Crystal record: La5YAu4In2 (I4mm)

La5YAu4In2 was derived from Y3Au2Zn (P4/mmm) by replacing 83.3% of the Y by La in an ordered pattern, then replacing Zn by Ag, then replacing Ag by In.

r2SCAN: meta-GGA DFT, gave the structure
HSE06: hybrid DFT, relaxed for itself
PBEsol: plane-wave DFT, relaxed for itself

Computing times, on virtual CPUs of a shared AMD EPYC server
Method | k-points | One run
r2SCAN | 6×6×6 | 2.4 min on 1 CPU
PBEsol | 6×6×6 | 87 s on 1 CPU
r2SCAN+SOC | 6×6×6 | 2.2 min on 4 CPUs
HSE06 | 6×6×6 | 3.6 min on 16 CPUs
HSEsol | 6×6×6 | 2.1 min on 16 CPUs
One run is the wall time to compute the 12-atom cell from scratch, at fixed geometry with those k-points, plus any analysis of its bands, orbitals and charges, which differs between methods.

HSE06 tends to make a metal's bands too wide and its moments too large, so a GGA is often nearer to measurement. The density of states is a broadened average over interpolated bands, and can be 20% or more from the value at the Fermi level itself. A review of the runs doubts the density of states, as the average over energy may be far from the value at the Fermi level itself, and can even change the other way.

Property | Method and value
Formation energy (eV/atom) | r2SCAN gives −0.775, HSE06 gives −0.739, PBEsol gives −0.675
Volume per atom (Å³) | r2SCAN gives 27.52, HSE06 gives 27.69, PBEsol gives 26.32
Bulk modulus (GPa) | PBEsol gives 68
Density of states within 0.4 eV of E_F (states/eV per atom) | r2SCAN gives 0.80, HSE06 gives 0.65, PBEsol gives 0.89
Shear modulus (GPa) | PBEsol gives 19
Debye temperature from elasticity (K) | PBEsol gives 159

It has no band gap in r2SCAN. It has none in HSE06 or HSEsol either.

At 0 K, r2SCAN finds no imaginary vibration at the zone centre, though the machine-learned potential PET-OMat-S finds a vibration that is very soft or unstable.

The crystal is tetragonal (I4mm). Its primitive cell in POSCAR format:
La5YAu4In2
1.0
-3.7646 3.7646 0
-3.7646 -3.7646 0
3.7646 0 11.6507
In La Y Au
2 5 1 4
Direct
0.2463 0.7463 0.4926
0.7463 0.2463 0.4926
0.9991 0.9991 0.9982
0.5016 0.5016 0.0032
0.159 0.159 0.318
0.3411 0.3411 0.6822
0.8358 0.8358 0.6715
0.6576 0.6576 0.3153
0.0867 0.5867 0.1734
0.5867 0.0867 0.1734
0.4199 0.9199 0.8398
0.9199 0.4199 0.8398